Relaxed structures: Ti2MnPt2PdAl2

One point defect at a time was put into Ti2MnPt2PdAl2: Pt-on-Pd antisite; Pt vacancy (next to 4 Al, 4 Pd and 4 Ti). The perfect cell has 32 atoms. Its lattice was held, and the atoms relaxed.

A neutral Pt-on-Pd antisite in Ti2MnPt2PdAl2 (P-4m2), 32-atom cell, relaxed in PBEsol:
{"group": "I-4m2", "cell": {"a": 8.187, "c": 13.465}, "sites": [["Al", "8i", 0, 0.2491, 0.6227], ["Al", "8i", 0, 0.2504, 0.1216], ["Mn", "8g", 0.25, 0.25, 0], ["Pd", "2d", 0, 0.5, 0.75], ["Pd", "4e", 0, 0, 0.2504], ["Pt", "2a", 0, 0, 0], ["Pt", "2b", 0, 0, 0.5], ["Pt", "2c", 0, 0.5, 0.25], ["Pt", "4f", 0, 0.5, 0.5022], ["Pt", "8h", 0.2497, 0.2503, 0.25], ["Ti", "8i", 0, 0.2494, 0.8833], ["Ti", "8i", 0, 0.2512, 0.3841]]}

A neutral Pt vacancy (next to 4 Al, 4 Pd and 4 Ti) in Ti2MnPt2PdAl2 (P-4m2), 32-atom cell, relaxed in PBEsol:
{"group": "I-4m2", "cell": {"a": 8.187, "c": 13.465}, "sites": [["Al", "8i", 0, 0.246, 0.1244], ["Al", "8i", 0, 0.2506, 0.6287], ["Mn", "2c", 0, 0.5, 0.25], ["Mn", "2d", 0, 0.5, 0.75], ["Mn", "4e", 0, 0, 0.2504], ["Pd", "8g", 0.2484, 0.2484, 0.5], ["Pt", "2b", 0, 0, 0.5], ["Pt", "4f", 0, 0.5, 0.5042], ["Pt", "8h", 0.2495, 0.2505, 0.25], ["Ti", "8i", 0, 0.2402, 0.8689], ["Ti", "8i", 0, 0.2542, 0.3677]]}
